Trigonal ScTlSe2O8 from first principles

This crystal was derived from ScTlS2O8 (P-3m1) by replacing S by Se.

How was it computed?
Structure relaxed by HSE06 in the program VASP. Also run on that structure: rSCAN (VASP). Relaxed separately: r2SCAN (VASP) and the machine-learned potential MACE-MPA-0.

Computing times, on virtual CPUs of a shared Intel Xeon server
Method | k-points | One run
HSE06 (VASP) | 3×3×2 | 6.5 min on 8 CPUs
r2SCAN (VASP) | 6×6×3 | 4.2 min on 1 CPU
rSCAN (VASP) | 6×6×3 | 5.7 min on 1 CPU
MS0 (VASP) | 6×6×3 | 4.8 min on 1 CPU
DD-RSH-CAM (VASP) | 3×3×2 | 3.5 min on 12 CPUs
MACE-MPA-0 | n/a | under 1 s on 1 CPU
One run is the wall time to compute the 12-atom cell from scratch, at fixed geometry with those k-points, plus any analysis of its bands, orbitals and charges, which differs between methods. One run of DD-RSH-CAM (VASP) leaves out the run for its permittivity. Semilocal runs correct the energies, forces and stresses of HSE06 (VASP) for a coarse k-mesh, and a single run's time leaves them out.

A machine-learned potential finds that this structure, once disturbed, distorts and gains at least 20 meV per atom. Spin-orbit coupling is left out of the properties listed below, though the crystal holds Tl. The HSE06 k-mesh is coarse, which can put its gap about 0.05 eV off.

Where are the atoms?
The crystal is trigonal, P-3m1 (No. 164), with a = 5.510 Å, c = 8.270 Å. Its sites are O 2d (1/3, 2/3, 0.083), 6i (0.1722, 0.3444, 0.346); Se 2d (1/3, 2/3, 0.278); Sc 1b (0, 0, 1/2); Tl 1a (0, 0, 0).

What is known of its stability?
At 0 K, MACE-MPA-0 finds it unstable, with imaginary vibration at the zone centre (down to 74i cm⁻¹).

What does the calculation predict?
Property | Method and value
Band gap (eV) | HSE06 gives 5.77, r2SCAN gives 4.27, rSCAN gives 4.53
Formation energy (eV/atom) | HSE06 gives −1.407, r2SCAN gives −1.457, MACE-MPA-0 gives −1.486
Volume per atom (Å³) | HSE06 gives 18.12, r2SCAN gives 17.19, MACE-MPA-0 gives 18.75
Harmonic-mean electron mass (m_e) | r2SCAN gives 0.660

In HSE06 the gap is indirect. Local-orbital BLYP in the program SIESTA disagrees on the band gap, giving 2.36 eV. The hybrid DD-RSH-CAM in the program VASP disagrees on the band gap, giving 7.65 eV.